Tetragonal Cd2SnSiSb4 from first principles

This crystal was built from Cd2SnSiAs4 (I-42m) by replacing As by Sb.

Method
We optimised the atoms and lattice with plane-wave r2SCAN, keeping the symmetry. For comparison we relaxed it with the hybrid HSE06, PBEsol and the machine-learned potential MACE-MPA-0.

Computing times, on virtual CPUs of a shared AMD EPYC server
Method | k-points | One run
r2SCAN | 9×9×9 | 3.3 min on 1 CPU
PBEsol | 9×9×9 | 2 min on 1 CPU
r2SCAN+SOC | 9×9×9 | 2.3 min on 4 CPUs
HSE06 | 9×9×9 | 79 s on 16 CPUs
MACE-MPA-0 | n/a | under 1 s on 1 CPU
One run is the wall time to compute the 8-atom cell from scratch, at fixed geometry with those k-points, plus any analysis of its bands, orbitals and charges, which differs between methods.

HSE06 tends to make a metal's bands too wide and its moments too large, so a GGA is often nearer to measurement. The density of states is a broadened average over interpolated bands, and can be 20% or more from the value at the Fermi level itself.

Structure
data_Cd2SnSiSb4
_symmetry_space_group_name_H-M 'I-42m'
_symmetry_Int_Tables_number 121
_cell_length_a 6.338
_cell_length_b 6.338
_cell_length_c 12.99
_cell_angle_alpha 90
_cell_angle_beta 90
_cell_angle_gamma 90
loop_
_atom_site_label
_atom_site_fract_x
_atom_site_fract_y
_atom_site_fract_z
Si1 0 0 0.5
Sb1 0.2684 0.2684 0.1225
Cd1 0 0.5 0.25
Sn1 0 0 0

Properties
Formation energy (eV/atom): r2SCAN gives 0.001, HSE06 gives −0.009, PBEsol gives 0.081, MACE-MPA-0 gives 0.011
Volume per atom (Å³): r2SCAN gives 32.62, HSE06 gives 32.50, PBEsol gives 31.99, MACE-MPA-0 gives 33.88
Bulk modulus (GPa): PBEsol gives 47, MACE-MPA-0 gives 38
Density of states at E_F (states/eV per atom): r2SCAN gives 0.10, HSE06 gives 0.04, PBEsol gives 0.15
Shear modulus (GPa): PBEsol gives 18, MACE-MPA-0 gives 11
Debye temperature from elasticity (K): PBEsol gives 189, MACE-MPA-0 gives 149

It has no band gap in r2SCAN, and the states at the Fermi level are mainly Sb p. It has none in HSE06 either.

Stability
At 0 K, r2SCAN finds no imaginary vibration at the zone centre, though MACE-MPA-0 finds a vibration that is very soft or unstable.